Relaxed structures: Mo5RuAgAl

In Mo5RuAgAl, one Al atom in 4 was replaced by Si, Cd or Sn. All runs used one cell of 32 atoms, in which the atoms and the lattice relaxed.

Mo5RuAgAl (Pmm2), relaxed in r2SCAN+rVV10:
{"group": "Pmm2", "cell": {"a": 4.92, "b": 4.961, "c": 4.965}, "sites": [["Ag", "1d", 0.5, 0.5, 0.4913], ["Al", "1a", 0, 0, 0.0111], ["Mo", "1c", 0.5, 0, 0.752], ["Mo", "2f", 0.2428, 0.5, 0.9952], ["Mo", "2g", 0, 0.2419, 0.5087], ["Ru", "1c", 0.5, 0, 0.2377]]}

Mo5RuAgAl (Pmm2), relaxed in HSE06:
{"group": "Pmm2", "cell": {"a": 4.908, "b": 4.96, "c": 4.953}, "sites": [["Ag", "1d", 0.5, 0.5, 0.4893], ["Al", "1a", 0, 0, 0.0135], ["Mo", "1c", 0.5, 0, 0.7541], ["Mo", "2f", 0.2383, 0.5, 0.9928], ["Mo", "2g", 0, 0.2395, 0.5114], ["Ru", "1c", 0.5, 0, 0.2346]]}

Si substituting for Al in Mo5RuAgAl (Pmm2), 1 in 4, relaxed in r2SCAN:
{"group": "Imm2", "cell": {"a": 9.853, "b": 9.937, "c": 9.939}, "sites": [["Ag", "8e", 0.2498, 0.2497, 0.2458], ["Al", "2a", 0, 0, 0.0056], ["Al", "2b", 0, 0.5, 0.0057], ["Al", "2b", 0, 0.5, 0.5055], ["Mo", "4c", 0.249, 0, 0.3764], ["Mo", "4c", 0.2497, 0.5, 0.376], ["Mo", "4d", 0, 0.1201, 0.2567], ["Mo", "4d", 0, 0.1204, 0.7522], ["Mo", "4d", 0, 0.3792, 0.2543], ["Mo", "4d", 0, 0.3793, 0.7549], ["Mo", "8e", 0.1204, 0.2478, 0.498], ["Mo", "8e", 0.1206, 0.2496, 0.9974], ["Ru", "4c", 0.2475, 0, 0.618], ["Ru", "4c", 0.2494, 0.5, 0.6181], ["Si", "2a", 0, 0, 0.5053]]}

Si substituting for Al in Mo5RuAgAl (Pmm2), 1 in 4, relaxed in PBEsol:
{"group": "Imm2", "cell": {"a": 9.801, "b": 9.873, "c": 9.884}, "sites": [["Ag", "8e", 0.2498, 0.2497, 0.2463], ["Al", "2a", 0, 0, 0.0051], ["Al", "2b", 0, 0.5, 0.0052], ["Al", "2b", 0, 0.5, 0.505], ["Mo", "4c", 0.2489, 0, 0.3759], ["Mo", "4c", 0.2497, 0.5, 0.3755], ["Mo", "4d", 0, 0.1209, 0.2561], ["Mo", "4d", 0, 0.1212, 0.7517], ["Mo", "4d", 0, 0.3785, 0.2538], ["Mo", "4d", 0, 0.3786, 0.7543], ["Mo", "8e", 0.1215, 0.2478, 0.4984], ["Mo", "8e", 0.1217, 0.2496, 0.9979], ["Ru", "4c", 0.2477, 0, 0.6186], ["Ru", "4c", 0.2494, 0.5, 0.6187], ["Si", "2a", 0, 0, 0.5048]]}

Si substituting for Al in Mo5RuAgAl (Pmm2), 1 in 4, relaxed in HSE06:
{"group": "Imm2", "cell": {"a": 9.804, "b": 9.904, "c": 9.893}, "sites": [["Ag", "8e", 0.2496, 0.2497, 0.2449], ["Al", "2a", 0, 0, 0.0068], ["Al", "2b", 0, 0.5, 0.007], ["Al", "2b", 0, 0.5, 0.5067], ["Mo", "4c", 0.2493, 0, 0.3772], ["Mo", "4c", 0.2497, 0.5, 0.3768], ["Mo", "4d", 0, 0.1191, 0.2579], ["Mo", "4d", 0, 0.1196, 0.7535], ["Mo", "4d", 0, 0.38, 0.2554], ["Mo", "4d", 0, 0.3801, 0.756], ["Mo", "8e", 0.1188, 0.248, 0.4972], ["Mo", "8e", 0.119, 0.2496, 0.9962], ["Ru", "4c", 0.2471, 0, 0.6165], ["Ru", "4c", 0.2494, 0.5, 0.6167], ["Si", "2a", 0, 0, 0.5064]]}

Cd substituting for Al in Mo5RuAgAl (Pmm2), 1 in 4, relaxed in r2SCAN:
{"group": "Imm2", "cell": {"a": 9.89, "b": 9.976, "c": 9.984}, "sites": [["Ag", "8e", 0.2496, 0.2499, 0.7453], ["Al", "2a", 0, 0, 0.0061], ["Al", "2b", 0, 0.5, 0.005], ["Al", "2b", 0, 0.5, 0.5053], ["Cd", "2a", 0, 0, 0.5071], ["Mo", "4c", 0.2463, 0.5, 0.8751], ["Mo", "4c", 0.2496, 0.5, 0.3758], ["Mo", "4d", 0, 0.1217, 0.7596], ["Mo", "4d", 0, 0.1219, 0.2499], ["Mo", "4d", 0, 0.3792, 0.2542], ["Mo", "4d", 0, 0.3793, 0.7546], ["Mo", "8e", 0.1213, 0.2497, 0.9978], ["Mo", "8e", 0.1219, 0.2547, 0.4968], ["Ru", "4c", 0.2413, 0.5, 0.1203], ["Ru", "4c", 0.2487, 0.5, 0.6188]]}

Cd substituting for Al in Mo5RuAgAl (Pmm2), 1 in 4, relaxed in PBEsol:
{"group": "Imm2", "cell": {"a": 9.839, "b": 9.91, "c": 9.926}, "sites": [["Ag", "8e", 0.2498, 0.2499, 0.746], ["Al", "2a", 0, 0, 0.0053], ["Al", "2b", 0, 0.5, 0.0045], ["Al", "2b", 0, 0.5, 0.5048], ["Cd", "2a", 0, 0, 0.5063], ["Mo", "4c", 0.2464, 0.5, 0.8748], ["Mo", "4c", 0.2495, 0.5, 0.3754], ["Mo", "4d", 0, 0.1226, 0.7586], ["Mo", "4d", 0, 0.1227, 0.2495], ["Mo", "4d", 0, 0.3783, 0.2536], ["Mo", "4d", 0, 0.3783, 0.7541], ["Mo", "8e", 0.1222, 0.2497, 0.9982], ["Mo", "8e", 0.1228, 0.2544, 0.4975], ["Ru", "4c", 0.242, 0.5, 0.1208], ["Ru", "4c", 0.2488, 0.5, 0.6194]]}

Cd substituting for Al in Mo5RuAgAl (Pmm2), 1 in 4, relaxed in HSE06:
{"group": "Imm2", "cell": {"a": 9.831, "b": 9.951, "c": 9.937}, "sites": [["Ag", "8e", 0.2496, 0.2499, 0.7447], ["Al", "2a", 0, 0, 0.0071], ["Al", "2b", 0, 0.5, 0.0059], ["Al", "2b", 0, 0.5, 0.5062], ["Cd", "2a", 0, 0, 0.5081], ["Mo", "4c", 0.2462, 0.5, 0.8757], ["Mo", "4c", 0.2497, 0.5, 0.3764], ["Mo", "4d", 0, 0.1205, 0.7605], ["Mo", "4d", 0, 0.1207, 0.2507], ["Mo", "4d", 0, 0.3804, 0.7554], ["Mo", "4d", 0, 0.3804, 0.2551], ["Mo", "8e", 0.1193, 0.2497, 0.9972], ["Mo", "8e", 0.1198, 0.2547, 0.4959], ["Ru", "4c", 0.241, 0.5, 0.1193], ["Ru", "4c", 0.2482, 0.5, 0.6176]]}

Sn substituting for Al in Mo5RuAgAl (Pmm2), 1 in 4, relaxed in r2SCAN:
{"group": "Imm2", "cell": {"a": 9.898, "b": 9.991, "c": 9.992}, "sites": [["Ag", "8e", 0.2498, 0.2499, 0.7454], ["Al", "2a", 0, 0, 0.0065], ["Al", "2b", 0, 0.5, 0.0055], ["Al", "2b", 0, 0.5, 0.5055], ["Mo", "4c", 0.2445, 0.5, 0.874], ["Mo", "4c", 0.2492, 0.5, 0.3759], ["Mo", "4d", 0, 0.1221, 0.7607], ["Mo", "4d", 0, 0.1222, 0.25], ["Mo", "4d", 0, 0.3793, 0.254], ["Mo", "4d", 0, 0.3793, 0.7549], ["Mo", "8e", 0.1209, 0.2494, 0.9978], ["Mo", "8e", 0.1222, 0.2556, 0.4969], ["Ru", "4c", 0.2421, 0.5, 0.1195], ["Ru", "4c", 0.2487, 0.5, 0.6186], ["Sn", "2a", 0, 0, 0.507]]}

Sn substituting for Al in Mo5RuAgAl (Pmm2), 1 in 4, relaxed in PBEsol:
{"group": "Imm2", "cell": {"a": 9.847, "b": 9.924, "c": 9.934}, "sites": [["Ag", "8e", 0.2499, 0.2499, 0.746], ["Al", "2a", 0, 0, 0.0059], ["Al", "2b", 0, 0.5, 0.0049], ["Al", "2b", 0, 0.5, 0.5049], ["Mo", "4c", 0.2446, 0.5, 0.8737], ["Mo", "4c", 0.2491, 0.5, 0.3754], ["Mo", "4d", 0, 0.1228, 0.76], ["Mo", "4d", 0, 0.1229, 0.2495], ["Mo", "4d", 0, 0.3785, 0.2534], ["Mo", "4d", 0, 0.3786, 0.7544], ["Mo", "8e", 0.122, 0.2493, 0.9982], ["Mo", "8e", 0.1232, 0.2554, 0.4975], ["Ru", "4c", 0.2423, 0.5, 0.1201], ["Ru", "4c", 0.2487, 0.5, 0.6191], ["Sn", "2a", 0, 0, 0.5063]]}

Sn substituting for Al in Mo5RuAgAl (Pmm2), 1 in 4, relaxed in r2SCAN+rVV10:
{"group": "Imm2", "cell": {"a": 9.873, "b": 9.962, "c": 9.966}, "sites": [["Ag", "8e", 0.2498, 0.2499, 0.7455], ["Al", "2a", 0, 0, 0.0065], ["Al", "2b", 0, 0.5, 0.0053], ["Al", "2b", 0, 0.5, 0.5053], ["Mo", "4c", 0.2447, 0.5, 0.8739], ["Mo", "4c", 0.2492, 0.5, 0.3758], ["Mo", "4d", 0, 0.1222, 0.7605], ["Mo", "4d", 0, 0.1223, 0.2501], ["Mo", "4d", 0, 0.3791, 0.2537], ["Mo", "4d", 0, 0.3792, 0.7546], ["Mo", "8e", 0.1213, 0.2494, 0.9978], ["Mo", "8e", 0.1226, 0.2554, 0.497], ["Ru", "4c", 0.2423, 0.5, 0.1198], ["Ru", "4c", 0.2488, 0.5, 0.6189], ["Sn", "2a", 0, 0, 0.507]]}

Sn substituting for Al in Mo5RuAgAl (Pmm2), 1 in 4, relaxed in HSE06:
{"group": "Imm2", "cell": {"a": 9.845, "b": 9.962, "c": 9.941}, "sites": [["Ag", "8e", 0.2498, 0.2499, 0.7445], ["Al", "2a", 0, 0, 0.0078], ["Al", "2b", 0, 0.5, 0.0065], ["Al", "2b", 0, 0.5, 0.5065], ["Mo", "4c", 0.2445, 0.5, 0.8748], ["Mo", "4c", 0.2494, 0.5, 0.3768], ["Mo", "4d", 0, 0.1211, 0.2514], ["Mo", "4d", 0, 0.1211, 0.7618], ["Mo", "4d", 0, 0.3802, 0.7559], ["Mo", "4d", 0, 0.3802, 0.2551], ["Mo", "8e", 0.1191, 0.2495, 0.9967], ["Mo", "8e", 0.1202, 0.2556, 0.4958], ["Ru", "4c", 0.2422, 0.5, 0.1183], ["Ru", "4c", 0.2487, 0.5, 0.6174], ["Sn", "2a", 0, 0, 0.5083]]}
